Relaxed structures: MgRuIrSn

In MgRuIrSn, every Ru atom was replaced by Fe or Co. Each began in the structure of MgRuIrSn, and the atoms and the lattice relaxed within its symmetry.

MgRuIrSn (F-43m), relaxed in PBEsol (VASP):
{"group": "F-43m", "cell": {"a": 6.27}, "sites": [["Ir", "4d", 0.25, 0.25, 0.75], ["Mg", "4a", 0, 0, 0], ["Ru", "4c", 0.25, 0.25, 0.25], ["Sn", "4b", 0, 0, 0.5]]}

MgRuIrSn (F-43m), relaxed in LDA (GPAW):
{"group": "F-43m", "cell": {"a": 6.213}, "sites": [["Ir", "4d", 0.25, 0.25, 0.75], ["Mg", "4a", 0, 0, 0], ["Ru", "4c", 0.25, 0.25, 0.25], ["Sn", "4b", 0, 0, 0.5]]}

MgRuIrSn (F-43m), relaxed in rSCAN (VASP):
{"group": "F-43m", "cell": {"a": 6.284}, "sites": [["Ir", "4d", 0.25, 0.25, 0.75], ["Mg", "4a", 0, 0, 0], ["Ru", "4c", 0.25, 0.25, 0.25], ["Sn", "4b", 0, 0, 0.5]]}

MgRuIrSn (F-43m), relaxed in MS-B86bl (VASP):
{"group": "F-43m", "cell": {"a": 6.288}, "sites": [["Ir", "4d", 0.25, 0.25, 0.75], ["Mg", "4a", 0, 0, 0], ["Ru", "4c", 0.25, 0.25, 0.25], ["Sn", "4b", 0, 0, 0.5]]}

MgRuIrSn (F-43m), relaxed in M06-SX (VASP):
{"group": "F-43m", "cell": {"a": 6.279}, "sites": [["Ir", "4d", 0.25, 0.25, 0.75], ["Mg", "4a", 0, 0, 0], ["Ru", "4c", 0.25, 0.25, 0.25], ["Sn", "4b", 0, 0, 0.5]]}

MgRuIrSn (F-43m), relaxed in HSE06 (VASP):
{"group": "F-43m", "cell": {"a": 6.27}, "sites": [["Ir", "4d", 0.25, 0.25, 0.75], ["Mg", "4a", 0, 0, 0], ["Ru", "4c", 0.25, 0.25, 0.25], ["Sn", "4b", 0, 0, 0.5]]}

MgRuIrSn (F-43m), relaxed in optB88-vdW (SIESTA):
{"group": "F-43m", "cell": {"a": 6.374}, "sites": [["Ir", "4d", 0.25, 0.25, 0.75], ["Mg", "4a", 0, 0, 0], ["Ru", "4c", 0.25, 0.25, 0.25], ["Sn", "4b", 0, 0, 0.5]]}

MgFeIrSn (F-43m), spin-polarized, relaxed in PBEsol (VASP):
{"group": "F-43m", "cell": {"a": 6.186}, "sites": [["Fe", "4c", 0.25, 0.25, 0.25], ["Ir", "4d", 0.25, 0.25, 0.75], ["Mg", "4a", 0, 0, 0], ["Sn", "4b", 0, 0, 0.5]]}

MgFeIrSn (F-43m), spin-polarized, relaxed in LDA (GPAW):
{"group": "F-43m", "cell": {"a": 6.121}, "sites": [["Fe", "4c", 0.25, 0.25, 0.25], ["Ir", "4d", 0.25, 0.25, 0.75], ["Mg", "4a", 0, 0, 0], ["Sn", "4b", 0, 0, 0.5]]}

MgFeIrSn (F-43m), spin-polarized, relaxed in rSCAN (VASP):
{"group": "F-43m", "cell": {"a": 6.306}, "sites": [["Fe", "4c", 0.25, 0.25, 0.25], ["Ir", "4d", 0.25, 0.25, 0.75], ["Mg", "4a", 0, 0, 0], ["Sn", "4b", 0, 0, 0.5]]}

MgFeIrSn (F-43m), spin-polarized, relaxed in MS-B86bl (VASP):
{"group": "F-43m", "cell": {"a": 6.297}, "sites": [["Fe", "4c", 0.25, 0.25, 0.25], ["Ir", "4d", 0.25, 0.25, 0.75], ["Mg", "4a", 0, 0, 0], ["Sn", "4b", 0, 0, 0.5]]}

MgFeIrSn (F-43m), spin-polarized, relaxed in optB88-vdW (SIESTA):
{"group": "F-43m", "cell": {"a": 6.367}, "sites": [["Fe", "4c", 0.25, 0.25, 0.25], ["Ir", "4d", 0.25, 0.25, 0.75], ["Mg", "4a", 0, 0, 0], ["Sn", "4b", 0, 0, 0.5]]}

MgCoIrSn (F-43m), spin-polarized, relaxed in LDA (GPAW):
{"group": "F-43m", "cell": {"a": 6.12}, "sites": [["Co", "4c", 0.25, 0.25, 0.25], ["Ir", "4d", 0.25, 0.25, 0.75], ["Mg", "4a", 0, 0, 0], ["Sn", "4b", 0, 0, 0.5]]}

MgCoIrSn (F-43m), spin-polarized, relaxed in rSCAN (VASP):
{"group": "F-43m", "cell": {"a": 6.248}, "sites": [["Co", "4c", 0.25, 0.25, 0.25], ["Ir", "4d", 0.25, 0.25, 0.75], ["Mg", "4a", 0, 0, 0], ["Sn", "4b", 0, 0, 0.5]]}

MgCoIrSn (F-43m), spin-polarized, relaxed in MS-B86bl (VASP):
{"group": "F-43m", "cell": {"a": 6.255}, "sites": [["Co", "4c", 0.25, 0.25, 0.25], ["Ir", "4d", 0.25, 0.25, 0.75], ["Mg", "4a", 0, 0, 0], ["Sn", "4b", 0, 0, 0.5]]}

MgCoIrSn (F-43m), spin-polarized, relaxed in M06-SX (VASP):
{"group": "F-43m", "cell": {"a": 6.308}, "sites": [["Co", "4c", 0.25, 0.25, 0.25], ["Ir", "4d", 0.25, 0.25, 0.75], ["Mg", "4a", 0, 0, 0], ["Sn", "4b", 0, 0, 0.5]]}

MgCoIrSn (F-43m), spin-polarized, relaxed in HSE06 (VASP):
{"group": "F-43m", "cell": {"a": 6.306}, "sites": [["Co", "4c", 0.25, 0.25, 0.25], ["Ir", "4d", 0.25, 0.25, 0.75], ["Mg", "4a", 0, 0, 0], ["Sn", "4b", 0, 0, 0.5]]}

MgCoIrSn (F-43m), spin-polarized, relaxed in optB88-vdW (SIESTA):
{"group": "F-43m", "cell": {"a": 6.295}, "sites": [["Co", "4c", 0.25, 0.25, 0.25], ["Ir", "4d", 0.25, 0.25, 0.75], ["Mg", "4a", 0, 0, 0], ["Sn", "4b", 0, 0, 0.5]]}

MgCoIrSn (F-43m), held on the lattice of MgRuIrSn, spin-polarized, relaxed in r2SCAN (VASP):
{"group": "F-43m", "cell": {"a": 6.292}, "sites": [["Co", "4c", 0.25, 0.25, 0.25], ["Ir", "4d", 0.25, 0.25, 0.75], ["Mg", "4a", 0, 0, 0], ["Sn", "4b", 0, 0, 0.5]]}

MgCoIrSn (F-43m), held on the lattice of MgRuIrSn, spin-polarized, relaxed in PBEsol (VASP):
{"group": "F-43m", "cell": {"a": 6.27}, "sites": [["Co", "4c", 0.25, 0.25, 0.25], ["Ir", "4d", 0.25, 0.25, 0.75], ["Mg", "4a", 0, 0, 0], ["Sn", "4b", 0, 0, 0.5]]}

MgCoIrSn (F-43m), held on the lattice of MgRuIrSn, spin-polarized, relaxed in LDA (GPAW):
{"group": "F-43m", "cell": {"a": 6.213}, "sites": [["Co", "4c", 0.25, 0.25, 0.25], ["Ir", "4d", 0.25, 0.25, 0.75], ["Mg", "4a", 0, 0, 0], ["Sn", "4b", 0, 0, 0.5]]}

MgCoIrSn (F-43m), held on the lattice of MgRuIrSn, spin-polarized, relaxed in rSCAN (VASP):
{"group": "F-43m", "cell": {"a": 6.284}, "sites": [["Co", "4c", 0.25, 0.25, 0.25], ["Ir", "4d", 0.25, 0.25, 0.75], ["Mg", "4a", 0, 0, 0], ["Sn", "4b", 0, 0, 0.5]]}

MgCoIrSn (F-43m), held on the lattice of MgRuIrSn, spin-polarized, relaxed in MS-B86bl (VASP):
{"group": "F-43m", "cell": {"a": 6.288}, "sites": [["Co", "4c", 0.25, 0.25, 0.25], ["Ir", "4d", 0.25, 0.25, 0.75], ["Mg", "4a", 0, 0, 0], ["Sn", "4b", 0, 0, 0.5]]}

MgCoIrSn (F-43m), held on the lattice of MgRuIrSn, spin-polarized, relaxed in optB88-vdW (SIESTA):
{"group": "F-43m", "cell": {"a": 6.374}, "sites": [["Co", "4c", 0.25, 0.25, 0.25], ["Ir", "4d", 0.25, 0.25, 0.75], ["Mg", "4a", 0, 0, 0], ["Sn", "4b", 0, 0, 0.5]]}
